Relaxed structures: TaB

The outermost plane of Ta on both faces of a (110) film of TaB was replaced by Zr, Nb or Hf. The film has 14 atoms in its cell. They relaxed, at the in-plane lattice that an earlier step gave it.

A (110) film of TaB, about 11 Å thick, relaxed in PBE (VASP):
14
Lattice="3.2494 0 0 0 4.5954 0 0 0 22.7574" pbc="T T F"
B 1.625 0 6.458
Ta 1.625 2.298 6.65
Ta 0 0 8.126
B 0 2.298 8.098
B 1.625 0 9.737
Ta 1.625 2.298 9.782
Ta 0 0 11.379
B 0 2.298 11.379
B 1.625 0 13.02
Ta 1.625 2.298 12.975
Ta 0 0 14.632
B 0 2.298 14.66
Ta 1.625 2.298 16.107
B 1.625 0 16.3

A (110) film of TaB, about 11 Å thick, with Zr for the outermost Ta, relaxed in PBE (VASP):
14
Lattice="3.2494 0 0 0 4.5954 0 0 0 22.8351" pbc="T T F"
B 1.625 0 6.516
Zr 1.625 2.298 6.503
B 0 2.298 8.126
Ta 0 0 8.182
B 1.625 0 9.779
Ta 1.625 2.298 9.801
Ta 0 0 11.418
B 0 2.298 11.418
Ta 1.625 2.298 13.034
B 1.625 0 13.056
Ta 0 0 14.653
B 0 2.298 14.709
B 1.625 0 16.319
Zr 1.625 2.298 16.332

A (110) film of TaB, about 11 Å thick, with Nb for the outermost Ta, relaxed in PBE (VASP):
14
Lattice="3.2494 0 0 0 4.5954 0 0 0 22.8351" pbc="T T F"
B 1.625 0 6.519
Nb 1.625 2.298 6.667
B 0 2.298 8.123
Ta 0 0 8.172
B 1.625 0 9.78
Ta 1.625 2.298 9.818
Ta 0 0 11.418
B 0 2.298 11.418
Ta 1.625 2.298 13.017
B 1.625 0 13.056
Ta 0 0 14.663
B 0 2.298 14.713
Nb 1.625 2.298 16.168
B 1.625 0 16.316

A (110) film of TaB, about 11 Å thick, with Hf for the outermost Ta, relaxed in PBE (VASP):
14
Lattice="3.2494 0 0 0 4.5954 0 0 0 22.8351" pbc="T T F"
B 1.625 0 6.499
Hf 1.625 2.298 6.548
B 0 2.298 8.136
Ta 0 0 8.178
B 1.625 0 9.776
Ta 1.625 2.298 9.803
Ta 0 0 11.418
B 0 2.298 11.418
Ta 1.625 2.298 13.032
B 1.625 0 13.059
Ta 0 0 14.657
B 0 2.298 14.699
B 1.625 0 16.336
Hf 1.625 2.298 16.287
